Relaxed structures: Ti8SiGeC4S2

Hydrostatic pressure was applied to Ti8SiGeC4S2. The atoms and the lattice relaxed at each pressure.

Ti8SiGeC4S2 (Imm2), at 4 GPa, relaxed in r2SCAN (VASP):
{"group": "Imm2", "cell": {"a": 3.11, "b": 23.931, "c": 5.397}, "sites": [["C", "4d", 0, 0.1314, 0.3336], ["C", "4d", 0, 0.369, 0.3332], ["Ge", "2a", 0, 0, 0.0026], ["S", "4d", 0, 0.25, 0.6669], ["Si", "2b", 0, 0.5, 0.9963], ["Ti", "4d", 0, 0.0836, 0.6653], ["Ti", "4d", 0, 0.1794, 0.9995], ["Ti", "4d", 0, 0.3205, 0.0004], ["Ti", "4d", 0, 0.4156, 0.6682]]}

Ti8SiGeC4S2 (Imm2), at 4 GPa, relaxed in PBEsol (VASP):
{"group": "Imm2", "cell": {"a": 3.075, "b": 23.821, "c": 5.334}, "sites": [["C", "4d", 0, 0.1315, 0.3336], ["C", "4d", 0, 0.3689, 0.3331], ["Ge", "2a", 0, 0, 0.0024], ["S", "4d", 0, 0.25, 0.6669], ["Si", "2b", 0, 0.5, 0.9967], ["Ti", "4d", 0, 0.0839, 0.6654], ["Ti", "4d", 0, 0.1798, 0.9996], ["Ti", "4d", 0, 0.3201, 0.0004], ["Ti", "4d", 0, 0.4154, 0.668]]}

Ti8SiGeC4S2 (Imm2), at 8 GPa, relaxed in r2SCAN (VASP):
{"group": "Imm2", "cell": {"a": 3.088, "b": 23.791, "c": 5.359}, "sites": [["C", "4d", 0, 0.1312, 0.3336], ["C", "4d", 0, 0.3692, 0.3331], ["Ge", "2a", 0, 0, 0.0027], ["S", "4d", 0, 0.25, 0.667], ["Si", "2b", 0, 0.5, 0.9963], ["Ti", "4d", 0, 0.0832, 0.6653], ["Ti", "4d", 0, 0.1794, 0.9995], ["Ti", "4d", 0, 0.3205, 0.0004], ["Ti", "4d", 0, 0.416, 0.6682]]}

Ti8SiGeC4S2 (Imm2), at 8 GPa, relaxed in PBEsol (VASP):
{"group": "Imm2", "cell": {"a": 3.054, "b": 23.683, "c": 5.298}, "sites": [["C", "4d", 0, 0.1313, 0.3336], ["C", "4d", 0, 0.3691, 0.3331], ["Ge", "2a", 0, 0, 0.0024], ["S", "4d", 0, 0.25, 0.6669], ["Si", "2b", 0, 0.5, 0.9968], ["Ti", "4d", 0, 0.0836, 0.6654], ["Ti", "4d", 0, 0.1799, 0.9996], ["Ti", "4d", 0, 0.3201, 0.0004], ["Ti", "4d", 0, 0.4157, 0.668]]}

Ti8SiGeC4S2 (Imm2), at 16 GPa, relaxed in r2SCAN (VASP):
{"group": "Imm2", "cell": {"a": 3.05, "b": 23.547, "c": 5.292}, "sites": [["C", "4d", 0, 0.131, 0.3336], ["C", "4d", 0, 0.3695, 0.3331], ["Ge", "2a", 0, 0, 0.0028], ["S", "4d", 0, 0.2501, 0.667], ["Si", "2b", 0, 0.5, 0.9964], ["Ti", "4d", 0, 0.0826, 0.6653], ["Ti", "4d", 0, 0.1795, 0.9995], ["Ti", "4d", 0, 0.3204, 0.0004], ["Ti", "4d", 0, 0.4166, 0.6682]]}

Ti8SiGeC4S2 (Imm2), at 16 GPa, relaxed in PBEsol (VASP):
{"group": "Imm2", "cell": {"a": 3.017, "b": 23.444, "c": 5.233}, "sites": [["C", "4d", 0, 0.131, 0.3336], ["C", "4d", 0, 0.3694, 0.3331], ["Ge", "2a", 0, 0, 0.0024], ["S", "4d", 0, 0.2501, 0.6669], ["Si", "2b", 0, 0.5, 0.9969], ["Ti", "4d", 0, 0.0829, 0.6654], ["Ti", "4d", 0, 0.1799, 0.9996], ["Ti", "4d", 0, 0.32, 0.0004], ["Ti", "4d", 0, 0.4163, 0.668]]}
